Crystal record: MgHgS2 (P-4m2)

MgHgS2 was built from HgTe (F-43m) by replacing Te by S, then replacing 50% of the Hg by Cd in an ordered pattern, then replacing Cd by Mg.

PBEsol: plane-wave DFT (VASP), gave the structure
G0W0@PBE: many-body GW (VASP), at the PBEsol geometry
PET-MAD-S 1.6+D3(BJ): machine-learned potential, relaxed for itself
r2SCAN+D4: meta-GGA DFT (VASP), relaxed for itself

Computing times, on virtual CPUs of a shared server
Method | k-points | One run
PBEsol (VASP) | 7×7×5 | not given
r2SCAN+D4 (VASP) | 7×7×5 | not given
HSE06@PBE (GPAW) | 4×4×3 | 46 s on 2 CPUs
G0W0@PBE (VASP) | 3×3×2 | not given
PET-MAD-S 1.6+D3(BJ) | n/a | under 1 s on 1 CPU
One run is the wall time to compute the 4-atom cell from scratch, at fixed geometry with those k-points, plus any analysis of its bands, orbitals and charges, which differs between methods.

The G0W0@PBE gap is rough, as its k-mesh is coarse. Spin-orbit coupling is left out of the properties listed below, though the crystal holds Hg. The formation energy's elemental references include the S8 molecule.

Property | PBEsol | G0W0@PBE | PET-MAD-S 1.6+D3(BJ) | r2SCAN+D4
Band gap (eV) | 1.08 | 1.98 | n/a | 1.54
Formation energy (eV/atom) | −0.788 | n/a | −0.987 | −0.966
Volume per atom (Å³) | 23.91 | n/a | 23.94 | 23.99
Bulk modulus (GPa) | 59 | n/a | 59 | n/a
Harmonic-mean electron mass (m_e) | 0.146 | n/a | n/a | 0.184
Harmonic-mean hole mass (m_e) | 0.34 | n/a | n/a | 0.42
Shear modulus (GPa) | 17 | n/a | 16 | n/a

In PBEsol the gap is direct; the valence edge is mainly S p and Hg d; the conduction edge is mainly Hg s and S s.

At 0 K, PBEsol finds no imaginary vibration at the zone centre.

The crystal is tetragonal, P-4m2 (No. 115), with a = 4.113 Å, c = 5.654 Å. Its sites are S 2g (0, 1/2, 0.235); Mg 1a (0, 0, 0); Hg 1c (1/2, 1/2, 1/2). Mg has 4 S at 2.45 Å; Hg has 4 S at 2.55 Å.